Relaxed structures: Cd2STe

One point defect at a time was put into Cd2STe: Cd vacancy (next to 3 S and 1 Te); Cu interstitial. The perfect cell has 32 atoms. Its lattice was held, and the atoms relaxed.

Cd2STe (Pmn21), relaxed in r2SCAN:
{"group": "Pmn2_1", "cell": {"a": 4.398, "b": 8.832, "c": 6.157}, "sites": [["Cd", "2a", 0, 0.1066, 0.0279], ["Cd", "2a", 0, 0.6457, 0.9696], ["S", "2a", 0, 0.8898, 0.7495], ["Te", "2a", 0, 0.3639, 0.7529]]}

Cd2STe (Pmn21), relaxed in PBEsol:
{"group": "Pmn2_1", "cell": {"a": 4.351, "b": 8.741, "c": 6.104}, "sites": [["Cd", "2a", 0, 0.1073, 0.0276], ["Cd", "2a", 0, 0.6466, 0.9699], ["S", "2a", 0, 0.8903, 0.7492], ["Te", "2a", 0, 0.3648, 0.7532]]}

A neutral Cd vacancy (next to 3 S and 1 Te) in Cd2STe (Pmn21), 32-atom cell, relaxed in r2SCAN:
31
Lattice="-8.7954 0 -6.1569 8.7954 0 -6.1569 0 -8.8321 6.1569" pbc="T T T"
Cd -2.225 -0.849 -9.107
Cd 2.225 -0.849 -9.107
S -4.412 -0.97 -7.695
S 0 -0.994 -7.732
S 4.412 -0.97 -7.695
Te 0 -5.848 -7.456
Cd 0 -3.218 -6.492
Cd -4.42 -3.12 -6.352
Cd 4.42 -3.12 -6.352
S -2.247 -7.849 -4.659
S 2.247 -7.849 -4.659
Te -6.624 -3.237 -4.565
Te -2.178 -3.207 -4.618
Te 2.178 -3.207 -4.618
Te 6.624 -3.237 -4.565
Cd -2.208 -5.748 -3.357
Cd 2.208 -5.748 -3.357
Cd -6.722 -5.715 -3.197
Cd 6.722 -5.715 -3.197
Cd -2.136 -0.916 -2.861
Cd 2.136 -0.916 -2.861
Te -4.402 -5.609 -1.521
Te 0 -5.585 -1.536
Te 4.402 -5.609 -1.521
S 0 -0.911 -1.534
Cd 0 -3.03 -0.245
Cd 0 -7.915 0.143
Cd -4.391 -7.902 0.237
Cd 4.391 -7.902 0.237
S -2.16 -7.84 1.546
S 2.16 -7.84 1.546

A neutral Cd vacancy (next to 3 S and 1 Te) in Cd2STe (Pmn21), 32-atom cell, relaxed in PBEsol:
31
Lattice="-8.7015 0 -6.104 8.7015 0 -6.104 0 -8.7409 6.104" pbc="T T T"
Cd -2.207 -0.843 -9.037
Cd 2.207 -0.843 -9.037
S 0 -0.987 -7.674
S -4.369 -0.952 -7.632
S 4.369 -0.952 -7.632
Te 0 -5.826 -7.353
Cd 0 -3.193 -6.444
Cd -4.373 -3.08 -6.293
Cd 4.373 -3.08 -6.293
S -2.197 -7.769 -4.641
S 2.197 -7.769 -4.641
Te -2.15 -3.182 -4.577
Te 2.15 -3.182 -4.577
Te -6.559 -3.211 -4.525
Te 6.559 -3.211 -4.525
Cd -2.192 -5.698 -3.32
Cd 2.192 -5.698 -3.32
Cd -6.668 -5.662 -3.157
Cd 6.668 -5.662 -3.157
Cd -2.104 -0.917 -2.843
Cd 2.104 -0.917 -2.843
Te -4.36 -5.545 -1.508
Te 0 -5.516 -1.525
Te 4.36 -5.545 -1.508
S 0 -0.857 -1.499
Cd 0 -2.983 -0.251
Cd 0 -7.828 0.132
Cd -4.345 -7.809 0.237
Cd 4.345 -7.809 0.237
S -2.136 -7.761 1.532
S 2.136 -7.761 1.532

A neutral Cd vacancy (next to 3 S and 1 Te) in Cd2STe (Pmn21), 32-atom cell, relaxed in r2SCAN+rVV10:
31
Lattice="-8.7519 0 -6.1153 8.7519 0 -6.1153 0 -8.7878 6.1153" pbc="T T T"
Cd -2.21 -0.835 -9.053
Cd 2.21 -0.835 -9.053
S 0 -0.989 -7.683
S -4.386 -0.959 -7.649
S 4.386 -0.959 -7.649
Te 0 -5.855 -7.368
Cd 0 -3.211 -6.455
Cd -4.398 -3.106 -6.315
Cd 4.398 -3.106 -6.315
S -2.186 -7.817 -4.67
S 2.186 -7.817 -4.67
Te -2.166 -3.185 -4.583
Te 2.166 -3.185 -4.583
Te -6.59 -3.226 -4.526
Te 6.59 -3.226 -4.526
Cd -2.186 -5.729 -3.354
Cd 2.186 -5.729 -3.354
Cd -6.697 -5.694 -3.159
Cd 6.697 -5.694 -3.159
Cd -2.116 -0.909 -2.827
Cd 2.116 -0.909 -2.827
Te -4.366 -5.586 -1.519
Te 0 -5.551 -1.524
Te 4.366 -5.586 -1.519
S 0 -0.86 -1.483
Cd 0 -3.004 -0.242
Cd 0 -7.874 0.145
Cd -4.379 -7.86 0.244
Cd 4.379 -7.86 0.244
S -2.154 -7.804 1.537
S 2.154 -7.804 1.537

A neutral Cu interstitial in Cd2STe (Pmn21), 32-atom cell, relaxed in r2SCAN:
33
Lattice="-8.7954 0 -6.1569 8.7954 0 -6.1569 0 -8.8321 6.1569" pbc="T T T"
Cd 2.198 -0.936 -9.058
Cd -2.199 -0.934 -9.042
Te -0.047 -5.584 -7.656
S 4.396 -0.975 -7.723
S -4.4 -0.928 -7.717
S 0.003 -0.928 -7.717
Cd -4.46 -3.056 -6.356
Cd 0.062 -3.056 -6.356
Cd 4.396 -3.108 -6.352
Cd 0.079 -7.938 -5.995
Cu -2.199 -5.802 -5.924
S -2.199 -7.821 -4.697
Te -2.199 -3.272 -4.673
S 2.228 -7.861 -4.614
Te -6.617 -3.214 -4.585
Te 2.219 -3.214 -4.585
Te 6.597 -3.175 -4.618
Cd 6.597 -5.685 -3.359
Cd -6.586 -5.708 -3.295
Cd 2.189 -5.708 -3.295
Cd -2.199 -5.718 -3.139
Cd -2.199 -0.96 -2.898
Cd 2.2 -0.936 -2.901
S 0.002 -0.975 -1.566
Te -4.438 -5.605 -1.499
Te 0.041 -5.605 -1.499
Te 4.445 -5.584 -1.499
Cd 0.002 -3.108 -0.195
Cd -4.38 -7.887 0.186
Cd -0.017 -7.887 0.186
Cd 4.318 -7.938 0.162
S -2.199 -7.885 1.543
S 2.17 -7.861 1.543

A neutral Cu interstitial in Cd2STe (Pmn21), 32-atom cell, relaxed in PBEsol:
33
Lattice="-8.7015 0 -6.104 8.7015 0 -6.104 0 -8.7409 6.104" pbc="T T T"
Cd 2.174 -0.931 -8.986
Cd -2.175 -0.957 -8.944
S 4.349 -0.948 -7.661
Te -0.053 -5.499 -7.589
S -4.359 -0.906 -7.646
S 0.008 -0.906 -7.646
Cd 4.346 -3.055 -6.299
Cd -4.42 -3.006 -6.287
Cd 0.07 -3.006 -6.287
Cd 0.065 -7.832 -5.951
Cu -2.175 -5.808 -5.896
S -2.175 -7.775 -4.636
S 2.198 -7.786 -4.583
Te -2.175 -3.256 -4.64
Te 6.526 -3.149 -4.583
Te -6.556 -3.194 -4.534
Te 2.205 -3.194 -4.534
Cd -6.516 -5.669 -3.255
Cd 2.166 -5.669 -3.255
Cd 6.526 -5.635 -3.333
Cd -2.175 -5.675 -3.127
Cd -2.175 -0.977 -2.884
Cd 2.176 -0.931 -2.882
S 0.001 -0.948 -1.557
Te -4.386 -5.531 -1.486
Te 0.035 -5.531 -1.486
Te 4.404 -5.499 -1.485
Cd 0.005 -3.055 -0.195
Cd -4.334 -7.786 0.183
Cd -0.017 -7.786 0.183
Cd 4.286 -7.832 0.153
S -2.175 -7.813 1.529
S 2.153 -7.786 1.521

A neutral Cu interstitial in Cd2STe (Pmn21), 32-atom cell, relaxed in r2SCAN+rVV10:
33
Lattice="-8.7519 0 -6.1153 8.7519 0 -6.1153 0 -8.7878 6.1153" pbc="T T T"
Cd -2.188 -0.926 -8.979
Cd 2.187 -0.932 -8.987
S 4.375 -0.965 -7.671
S -4.377 -0.918 -7.666
S 0.001 -0.918 -7.666
Te -0.037 -5.557 -7.609
Cd 4.374 -3.09 -6.313
Cd -4.436 -3.042 -6.32
Cd 0.06 -3.042 -6.32
Cd 0.075 -7.895 -5.948
Cu -2.188 -5.767 -5.896
S -2.188 -7.788 -4.662
S 2.216 -7.83 -4.584
Te -2.188 -3.254 -4.637
Te -6.583 -3.194 -4.552
Te 2.207 -3.194 -4.552
Te 6.564 -3.157 -4.584
Cd -6.549 -5.681 -3.285
Cd 2.173 -5.681 -3.285
Cd 6.564 -5.656 -3.337
Cd -2.188 -5.692 -3.117
Cd -2.188 -0.961 -2.873
Cd 2.189 -0.932 -2.872
S 0.001 -0.965 -1.556
Te -4.419 -5.579 -1.485
Te 0.043 -5.579 -1.485
Te 4.413 -5.557 -1.493
Cd 0.002 -3.09 -0.198
Cd 4.301 -7.895 0.167
Cd -4.357 -7.848 0.193
Cd -0.019 -7.848 0.193
S -2.188 -7.851 1.536
S 2.16 -7.83 1.531
